Relaxed structures: ZnNSe3

In ZnNSe3, every Zn atom was replaced by Cd or Hg. Each began in the structure of ZnNSe3, and the atoms and the lattice relaxed within its symmetry.

CdNSe3 (C2/m), held on the lattice of ZnNSe3, relaxed in PBE+D3(BJ) (VASP):
{"group": "C2/m", "cell": {"a": 5.913, "b": 10.209, "c": 6.813, "beta": 108.71}, "sites": [["Cd", "4g", 0, 0.3312, 0], ["N", "4i", 0.0827, 0, 0.2123], ["Se", "4i", 0.2009, 0, 0.7204], ["Se", "8j", 0.2384, 0.3465, 0.7115]]}
